Orthorhombic VW3Ir4 from first principles

VW3Ir4 was modelled from VIr (Cmmm) by replacing 75% of the V by W in an ordered pattern.

r2SCAN: meta-GGA DFT (our DFT code), gave the structure
HSE06: hybrid DFT (our DFT code), relaxed for itself
PBEsol: plane-wave DFT (VASP), relaxed for itself
PET-OMat-S: machine-learned potential, relaxed for itself

Computing times, on virtual CPUs of a shared Intel Xeon server
Method | k-points | One run
r2SCAN (our DFT code) | 9×9×9 | 4.3 min on 2 CPUs
PBEsol (VASP) | 9×9×9 | not given
HISS (our DFT code) | 7×7×7 | 5.3 min on 8 CPUs
HSE06 (our DFT code) | 7×7×7 | 2.8 min on 12 CPUs
PET-OMat-S | n/a | under 1 s on 1 CPU
One run is the wall time to compute the 8-atom cell from scratch, at fixed geometry with those k-points, plus any analysis of its bands, orbitals and charges, which differs between methods.

A machine-learned potential finds that this structure, once disturbed, distorts and gains at least 94 meV per atom. HSE06 tends to make a metal's bands too wide and its moments too large, so a GGA is often nearer to measurement. The density of states is a broadened average over interpolated bands, and can be 20% or more from the value at the Fermi level itself.

The crystal is orthorhombic (Imm2). Its primitive cell in JSON:
{"lattice_angstrom": [[3.1831, -3.3289, 2.7837], [3.1831, 3.3289, 2.7837], [-3.1831, 3.3289, 2.7837]], "species": ["W", "W", "W", "V", "Ir", "Ir", "Ir", "Ir"], "fractional": [[0.0, 0.194, 0.806], [0.5, 0.2032, 0.2968], [0.5, 0.7996, 0.7004], [0.0, 0.7959, 0.2041], [0.4544, 0.297, 0.7478], [0.9553, 0.297, 0.2486], [0.0447, 0.7066, 0.7478], [0.5456, 0.7066, 0.2486]]}

At 0 K, PET-OMat-S finds it unstable, with imaginary vibration at the zone centre (down to 66i cm⁻¹).

Property | r2SCAN | HSE06 | PBEsol | PET-OMat-S
Formation energy (eV/atom) | −0.254 | −0.296 | −0.248 | −0.245
Volume per atom (Å³) | 14.75 | 14.60 | 14.60 | 15.05
Density of states within 0.4 eV of E_F (states/eV per atom) | 0.66 | 0.47 | 0.74 | n/a

It has no band gap in r2SCAN, and the states at the Fermi level are mainly Ir d, W d and V d. It has none in HISS or HSE06 either.